Relaxed structures: Y2CuZnAs2O2

In Y2CuZnAs2O2, every As atom was replaced by P, Sb or Bi. Each began in the structure of Y2CuZnAs2O2, and the atoms and the lattice relaxed within its symmetry.

Y2CuZnAs2O2 (P-4m2), relaxed in BEEF-vdW (VASP):
{"group": "P-4m2", "cell": {"a": 3.906, "c": 9.126}, "sites": [["As", "2g", 0, 0.5, 0.8205], ["Cu", "1a", 0, 0, 0], ["O", "1c", 0.5, 0.5, 0.5], ["O", "1d", 0, 0, 0.5], ["Y", "2g", 0, 0.5, 0.3776], ["Zn", "1b", 0.5, 0.5, 0]]}

Y2CuZnAs2O2 (P-4m2), relaxed in PBEsol+U (VASP):
{"group": "P-4m2", "cell": {"a": 3.821, "c": 8.902}, "sites": [["As", "2g", 0, 0.5, 0.823], ["Cu", "1a", 0, 0, 0], ["O", "1c", 0.5, 0.5, 0.5], ["O", "1d", 0, 0, 0.5], ["Y", "2g", 0, 0.5, 0.3746], ["Zn", "1b", 0.5, 0.5, 0]]}

Y2CuZnAs2O2 (P-4m2), relaxed in r2SCAN+rVV10 (our DFT code):
{"group": "P-4m2", "cell": {"a": 3.851, "c": 8.935}, "sites": [["As", "2g", 0, 0.5, 0.8229], ["Cu", "1a", 0, 0, 0], ["O", "1c", 0.5, 0.5, 0.5], ["O", "1d", 0, 0, 0.5], ["Y", "2g", 0, 0.5, 0.3753], ["Zn", "1b", 0.5, 0.5, 0]]}

Y2CuZnP2O2 (P-4m2), relaxed in PBEsol (our DFT code):
{"group": "P-4m2", "cell": {"a": 3.793, "c": 8.536}, "sites": [["Cu", "1a", 0, 0, 0], ["O", "1c", 0.5, 0.5, 0.5], ["O", "1d", 0, 0, 0.5], ["P", "2g", 0, 0.5, 0.8282], ["Y", "2g", 0, 0.5, 0.3678], ["Zn", "1b", 0.5, 0.5, 0]]}

Y2CuZnP2O2 (P-4m2), relaxed in BEEF-vdW (VASP):
{"group": "P-4m2", "cell": {"a": 3.859, "c": 8.735}, "sites": [["Cu", "1a", 0, 0, 0], ["O", "1c", 0.5, 0.5, 0.5], ["O", "1d", 0, 0, 0.5], ["P", "2g", 0, 0.5, 0.8282], ["Y", "2g", 0, 0.5, 0.37], ["Zn", "1b", 0.5, 0.5, 0]]}

Y2CuZnP2O2 (P-4m2), relaxed in PBEsol+U (VASP):
{"group": "P-4m2", "cell": {"a": 3.782, "c": 8.527}, "sites": [["Cu", "1a", 0, 0, 0], ["O", "1c", 0.5, 0.5, 0.5], ["O", "1d", 0, 0, 0.5], ["P", "2g", 0, 0.5, 0.8303], ["Y", "2g", 0, 0.5, 0.367], ["Zn", "1b", 0.5, 0.5, 0]]}

Y2CuZnP2O2 (P-4m2), relaxed in r2SCAN+rVV10 (our DFT code):
{"group": "P-4m2", "cell": {"a": 3.811, "c": 8.623}, "sites": [["Cu", "1a", 0, 0, 0], ["O", "1c", 0.5, 0.5, 0.5], ["O", "1d", 0, 0, 0.5], ["P", "2g", 0, 0.5, 0.8301], ["Y", "2g", 0, 0.5, 0.3688], ["Zn", "1b", 0.5, 0.5, 0]]}

Y2CuZnP2O2 (P-4m2), relaxed in HSE06 (our DFT code):
{"group": "P-4m2", "cell": {"a": 3.824, "c": 8.724}, "sites": [["Cu", "1a", 0, 0, 0], ["O", "1c", 0.5, 0.5, 0.5], ["O", "1d", 0, 0, 0.5], ["P", "2g", 0, 0.5, 0.8291], ["Y", "2g", 0, 0.5, 0.372], ["Zn", "1b", 0.5, 0.5, 0]]}

Y2CuZnSb2O2 (P-4m2), relaxed in PBEsol (our DFT code):
{"group": "P-4m2", "cell": {"a": 3.916, "c": 9.643}, "sites": [["Cu", "1a", 0, 0, 0], ["O", "1c", 0.5, 0.5, 0.5], ["O", "1d", 0, 0, 0.5], ["Sb", "2g", 0, 0.5, 0.8147], ["Y", "2g", 0, 0.5, 0.3889], ["Zn", "1b", 0.5, 0.5, 0]]}

Y2CuZnSb2O2 (P-4m2), relaxed in BEEF-vdW (VASP):
{"group": "P-4m2", "cell": {"a": 3.993, "c": 9.892}, "sites": [["Cu", "1a", 0, 0, 0], ["O", "1c", 0.5, 0.5, 0.5], ["O", "1d", 0, 0, 0.5], ["Sb", "2g", 0, 0.5, 0.8138], ["Y", "2g", 0, 0.5, 0.3912], ["Zn", "1b", 0.5, 0.5, 0]]}

Y2CuZnSb2O2 (P-4m2), relaxed in PBEsol+U (VASP):
{"group": "P-4m2", "cell": {"a": 3.909, "c": 9.655}, "sites": [["Cu", "1a", 0, 0, 0], ["O", "1c", 0.5, 0.5, 0.5], ["O", "1d", 0, 0, 0.5], ["Sb", "2g", 0, 0.5, 0.8158], ["Y", "2g", 0, 0.5, 0.3888], ["Zn", "1b", 0.5, 0.5, 0]]}

Y2CuZnSb2O2 (P-4m2), relaxed in r2SCAN+rVV10 (our DFT code):
{"group": "P-4m2", "cell": {"a": 3.941, "c": 9.665}, "sites": [["Cu", "1a", 0, 0, 0], ["O", "1c", 0.5, 0.5, 0.5], ["O", "1d", 0, 0, 0.5], ["Sb", "2g", 0, 0.5, 0.8163], ["Y", "2g", 0, 0.5, 0.3889], ["Zn", "1b", 0.5, 0.5, 0]]}

Y2CuZnSb2O2 (P-4m2), relaxed in HSE06 (our DFT code):
{"group": "P-4m2", "cell": {"a": 3.95, "c": 9.81}, "sites": [["Cu", "1a", 0, 0, 0], ["O", "1c", 0.5, 0.5, 0.5], ["O", "1d", 0, 0, 0.5], ["Sb", "2g", 0, 0.5, 0.815], ["Y", "2g", 0, 0.5, 0.3917], ["Zn", "1b", 0.5, 0.5, 0]]}

Y2CuZnBi2O2 (P-4m2), relaxed in PBEsol (our DFT code):
{"group": "P-4m2", "cell": {"a": 3.947, "c": 9.988}, "sites": [["Bi", "2g", 0, 0.5, 0.8101], ["Cu", "1a", 0, 0, 0], ["O", "1c", 0.5, 0.5, 0.5], ["O", "1d", 0, 0, 0.5], ["Y", "2g", 0, 0.5, 0.3944], ["Zn", "1b", 0.5, 0.5, 0]]}

Y2CuZnBi2O2 (P-4m2), relaxed in BEEF-vdW (VASP):
{"group": "P-4m2", "cell": {"a": 4.028, "c": 10.309}, "sites": [["Bi", "2g", 0, 0.5, 0.8087], ["Cu", "1a", 0, 0, 0], ["O", "1c", 0.5, 0.5, 0.5], ["O", "1d", 0, 0, 0.5], ["Y", "2g", 0, 0.5, 0.3974], ["Zn", "1b", 0.5, 0.5, 0]]}

Y2CuZnBi2O2 (P-4m2), relaxed in PBEsol+U (VASP):
{"group": "P-4m2", "cell": {"a": 3.944, "c": 9.994}, "sites": [["Bi", "2g", 0, 0.5, 0.8108], ["Cu", "1a", 0, 0, 0], ["O", "1c", 0.5, 0.5, 0.5], ["O", "1d", 0, 0, 0.5], ["Y", "2g", 0, 0.5, 0.3944], ["Zn", "1b", 0.5, 0.5, 0]]}

Y2CuZnBi2O2 (P-4m2), relaxed in r2SCAN+rVV10 (our DFT code):
{"group": "P-4m2", "cell": {"a": 3.969, "c": 9.971}, "sites": [["Bi", "2g", 0, 0.5, 0.8111], ["Cu", "1a", 0, 0, 0], ["O", "1c", 0.5, 0.5, 0.5], ["O", "1d", 0, 0, 0.5], ["Y", "2g", 0, 0.5, 0.3937], ["Zn", "1b", 0.5, 0.5, 0]]}

Y2CuZnBi2O2 (P-4m2), relaxed in HSE06 (our DFT code):
{"group": "P-4m2", "cell": {"a": 3.982, "c": 10.118}, "sites": [["Bi", "2g", 0, 0.5, 0.8105], ["Cu", "1a", 0, 0, 0], ["O", "1c", 0.5, 0.5, 0.5], ["O", "1d", 0, 0, 0.5], ["Y", "2g", 0, 0.5, 0.3965], ["Zn", "1b", 0.5, 0.5, 0]]}

Y2CuZnBi2O2 (P-4m2), relaxed in LDA (CP2K):
{"group": "P-4m2", "cell": {"a": 3.912, "c": 9.846}, "sites": [["Bi", "2g", 0, 0.5, 0.8085], ["Cu", "1a", 0, 0, 0], ["O", "1c", 0.5, 0.5, 0.5], ["O", "1d", 0, 0, 0.5], ["Y", "2g", 0, 0.5, 0.3933], ["Zn", "1b", 0.5, 0.5, 0]]}

Y2CuZnP2O2 (P-4m2), held on the lattice of Y2CuZnAs2O2, relaxed in r2SCAN (our DFT code):
{"group": "P-4m2", "cell": {"a": 3.864, "c": 8.999}, "sites": [["Cu", "1a", 0, 0, 0], ["O", "1c", 0.5, 0.5, 0.5], ["O", "1d", 0, 0, 0.5], ["P", "2g", 0, 0.5, 0.8346], ["Y", "2g", 0, 0.5, 0.3745], ["Zn", "1b", 0.5, 0.5, 0]]}

Y2CuZnP2O2 (P-4m2), held on the lattice of Y2CuZnAs2O2, relaxed in PBEsol (our DFT code):
{"group": "P-4m2", "cell": {"a": 3.833, "c": 8.883}, "sites": [["Cu", "1a", 0, 0, 0], ["O", "1c", 0.5, 0.5, 0.5], ["O", "1d", 0, 0, 0.5], ["P", "2g", 0, 0.5, 0.8323], ["Y", "2g", 0, 0.5, 0.3729], ["Zn", "1b", 0.5, 0.5, 0]]}

Y2CuZnP2O2 (P-4m2), held on the lattice of Y2CuZnAs2O2, relaxed in BEEF-vdW (VASP):
{"group": "P-4m2", "cell": {"a": 3.906, "c": 9.126}, "sites": [["Cu", "1a", 0, 0, 0], ["O", "1c", 0.5, 0.5, 0.5], ["O", "1d", 0, 0, 0.5], ["P", "2g", 0, 0.5, 0.8322], ["Y", "2g", 0, 0.5, 0.3755], ["Zn", "1b", 0.5, 0.5, 0]]}

Y2CuZnP2O2 (P-4m2), held on the lattice of Y2CuZnAs2O2, relaxed in PBEsol+U (VASP):
{"group": "P-4m2", "cell": {"a": 3.821, "c": 8.903}, "sites": [["Cu", "1a", 0, 0, 0], ["O", "1c", 0.5, 0.5, 0.5], ["O", "1d", 0, 0, 0.5], ["P", "2g", 0, 0.5, 0.8342], ["Y", "2g", 0, 0.5, 0.3725], ["Zn", "1b", 0.5, 0.5, 0]]}

Y2CuZnP2O2 (P-4m2), held on the lattice of Y2CuZnAs2O2, relaxed in r2SCAN+rVV10 (our DFT code):
{"group": "P-4m2", "cell": {"a": 3.851, "c": 8.936}, "sites": [["Cu", "1a", 0, 0, 0], ["O", "1c", 0.5, 0.5, 0.5], ["O", "1d", 0, 0, 0.5], ["P", "2g", 0, 0.5, 0.8335], ["Y", "2g", 0, 0.5, 0.3733], ["Zn", "1b", 0.5, 0.5, 0]]}

Y2CuZnP2O2 (P-4m2), held on the lattice of Y2CuZnAs2O2, relaxed in HSE06 (our DFT code):
{"group": "P-4m2", "cell": {"a": 3.866, "c": 9.047}, "sites": [["Cu", "1a", 0, 0, 0], ["O", "1c", 0.5, 0.5, 0.5], ["O", "1d", 0, 0, 0.5], ["P", "2g", 0, 0.5, 0.8326], ["Y", "2g", 0, 0.5, 0.3765], ["Zn", "1b", 0.5, 0.5, 0]]}
